Monoclinic HfPtPd2Ge2 from first principles

This crystal was derived from ZrPtPd2Ge2 (P2/m; itself made from PtGe2 by substitution) by replacing Zr by Hf.

Method
GPAW relaxed the cell in PBE, with GPAW's PBE PAW data sets, plane waves to 550 eV, Gaussian smearing of 0.1 eV. A copy was also relaxed with the machine-learned potential PET-OMAD-S.

Computing times, on virtual CPUs of a shared server
Method | k-points | One run
PBE (GPAW) | 5×8×4 | 2.7 min on 8 CPUs
r2SCAN (VASP) | 5×8×4 | not given
PET-OMAD-S | n/a | under 1 s on 1 CPU
One run is the wall time to compute the 12-atom cell from scratch, at fixed geometry with those k-points, plus any analysis of its bands, orbitals and charges, which differs between methods.

The density of states is a broadened average over interpolated bands, and can be 20% or more from the value at the Fermi level itself.

Structure
The crystal is monoclinic (P2/m). Its primitive cell in fractional coordinates:
a, b, c = 6.178, 4.064, 8.596 Å; α, β, γ = 90°, 67.61°, 90°
Ge 0.8029 0.5 0.6532
Ge 0.1971 0.5 0.3468
Ge 0.7974 0 0.9526
Ge 0.2026 0 0.0474
Hf 0.1477 0 0.624
Hf 0.8523 0 0.376
Pd 0.464 0 0.2653
Pd 0.536 0 0.7347
Pd 0.8251 0.5 0.1617
Pd 0.1749 0.5 0.8383
Pt 0.5 0.5 0.5
Pt 0.5 0.5 0

Properties
Property | PBE | PET-OMAD-S
Formation energy (eV/atom) | −0.483 | −0.543
Volume per atom (Å³) | 16.63 | 15.87
Bulk modulus (GPa) | n/a | 153
Density of states within 0.4 eV of E_F (states/eV per atom) | 0.56 | n/a

It has no band gap in PBE.

Stability
At 0 K, PET-OMAD-S finds it unstable, with imaginary vibration in a supercell of 48 atoms (down to 32i cm⁻¹).